Relaxed structures: ZrMnP

The amount of Hf in ZrMnP was varied, by putting it in place of one Zr atom in cells of 24 and 12 atoms. In each cell the atoms and the lattice relaxed.

Hf substituting for Zr in ZrMnP (Pnma), 12.5% Hf, spin-polarized, relaxed in PBEsol:
24
Lattice="0 -7.1916 0 6.3622 -3.5958 -0.0016 -0.0018 3.5958 7.3911" pbc="T T T"
Mn 4.044 -6.293 0.435
Mn 4.04 -2.697 0.434
P 1.721 -6.293 0.924
P 1.716 -2.697 0.938
Zr 6.175 -8.092 1.298
Zr 6.175 -4.494 1.298
Zr 2.997 -4.497 2.398
Zr 2.997 -0.896 2.398
P 4.898 -6.293 2.77
P 4.901 -2.697 2.766
Mn 0.864 -2.697 3.26
Mn 0.865 0.899 3.256
Mn 5.496 -8.086 4.137
Mn 5.496 -4.499 4.137
P 1.466 -4.501 4.63
P 1.466 -0.893 4.63
Hf 3.366 -6.293 4.993
Zr 3.364 -2.697 4.993
Zr 0.185 -2.697 6.09
Zr 0.18 0.899 6.092
P 4.638 -4.5 6.452
P 4.638 -0.893 6.452
Mn 2.318 -4.505 6.947
Mn 2.318 -0.888 6.947

Hf substituting for Zr in ZrMnP (Pnma), 25% Hf, spin-polarized, relaxed in PBEsol:
12
Lattice="0 -3.5924 0 -6.3527 0 0.003 0.0035 0 -7.3855" pbc="T T T"
Mn -2.315 -2.694 -6.953
P -4.634 -2.694 -6.452
Zr -0.186 -0.898 -6.087
Zr -3.357 -0.898 -4.985
P -1.458 -2.694 -4.613
Mn -5.484 -2.694 -4.125
Mn -0.865 -0.898 -3.246
P -4.88 -0.898 -2.753
Hf -2.99 -2.694 -2.395
Zr -6.168 -2.694 -1.297
P -1.722 -0.898 -0.943
Mn -4.035 -0.898 -0.446
